Relaxed structures: Na11MgAg4O8

A second Mg atom was put on Na sites at different distances from the first, in Mg-doped Na3AgO2. All runs used one cell of 24 atoms, in which the atoms and the lattice relaxed.

Na11MgAg4O8 (C2), relaxed in PBEsol:
{"group": "C2", "cell": {"a": 8.009, "b": 10.866, "c": 8.029, "beta": 94.22}, "sites": [["Ag", "4c", 0.124, 0.3798, 0.3724], ["Ag", "4c", 0.13, 0.8703, 0.8748], ["Mg", "2a", 0, 0.3714, 0], ["Na", "2a", 0, 0.1004, 0], ["Na", "2a", 0, 0.6401, 0], ["Na", "2b", 0, 0.1422, 0.5], ["Na", "2b", 0, 0.6177, 0.5], ["Na", "2b", 0, 0.8786, 0.5], ["Na", "4c", 0.2456, 0.6357, 0.7512], ["Na", "4c", 0.2479, 0.614, 0.2468], ["Na", "4c", 0.2486, 0.8749, 0.2558], ["O", "4c", 0.0076, 0.2528, 0.798], ["O", "4c", 0.0151, 0.7413, 0.2617], ["O", "4c", 0.2039, 0.4908, 0.9894], ["O", "4c", 0.2353, 0.015, 0.4876]]}

Na5MgAg2O4 (C2), close pair, relaxed in PBEsol:
{"group": "C2", "cell": {"a": 8.382, "b": 10.87, "c": 7.712, "beta": 93.29}, "sites": [["Ag", "4c", 0.1167, 0.8816, 0.8812], ["Ag", "4c", 0.1344, 0.379, 0.3695], ["Mg", "2a", 0, 0.3813, 0], ["Mg", "2a", 0, 0.6372, 0], ["Na", "2a", 0, 0.1141, 0], ["Na", "2b", 0, 0.1373, 0.5], ["Na", "2b", 0, 0.6032, 0.5], ["Na", "2b", 0, 0.8682, 0.5], ["Na", "4c", 0.2443, 0.6363, 0.7516], ["Na", "4c", 0.245, 0.1122, 0.7525], ["Na", "4c", 0.2454, 0.8765, 0.2456], ["O", "4c", 0.0058, 0.2601, 0.7902], ["O", "4c", 0.0177, 0.7169, 0.2417], ["O", "4c", 0.1742, 0.5099, 0.9842], ["O", "4c", 0.2279, 0.0068, 0.4876]]}

Na5MgAg2O4 (P1), middle pair, relaxed in PBEsol:
24
Lattice="2.1105 5.5289 -3.1409 -2.9299 5.4885 2.3055 6.4068 -0.8671 6.7178" pbc="T T T"
Ag 2.509 5.063 -0.162
O 0.879 6.36 -0.089
O 4.029 3.76 0.305
Na -0.856 7.861 0.6
Mg 0.066 4.995 1.191
Na 4.869 5.78 1.254
Mg 2.735 2.633 1.444
Na -0.171 2.185 1.513
Na 1.897 7.351 1.688
O 1.251 3.763 2.251
Ag -2.504 5.227 2.435
O -0.786 6.462 2.482
O 3.886 7.146 2.682
O 3.788 1.738 2.85
Na 0.361 5.137 4.06
Na 2.452 3.026 4.182
Ag 3.374 5.747 4.174
Na 5.526 7.489 4.21
Na 2.752 8.492 4.231
Na 5.429 1.743 4.527
Na 6.228 4.313 5.045
O 4.453 8.554 5.929
Ag 3.769 4.492 6.398
O 5.388 2.898 6.751

Na5MgAg2O4 (C2), far pair, relaxed in PBEsol:
{"group": "C2", "cell": {"a": 7.972, "b": 10.834, "c": 8.08, "beta": 93.18}, "sites": [["Ag", "4c", 0.1253, 0.3842, 0.3941], ["Ag", "4c", 0.1391, 0.8649, 0.8714], ["Mg", "2a", 0, 0.3533, 0], ["Mg", "2b", 0, 0.158, 0.5], ["Na", "2a", 0, 0.0847, 0], ["Na", "2a", 0, 0.6317, 0], ["Na", "2b", 0, 0.6279, 0.5], ["Na", "2b", 0, 0.8912, 0.5], ["Na", "4c", 0.2459, 0.3692, 0.7454], ["Na", "4c", 0.246, 0.613, 0.239], ["Na", "4c", 0.2468, 0.1358, 0.2455], ["O", "4c", 0.0112, 0.7426, 0.2577], ["O", "4c", 0.0166, 0.2345, 0.8047], ["O", "4c", 0.2005, 0.4804, 0.9911], ["O", "4c", 0.2008, 0.0519, 0.4939]]}
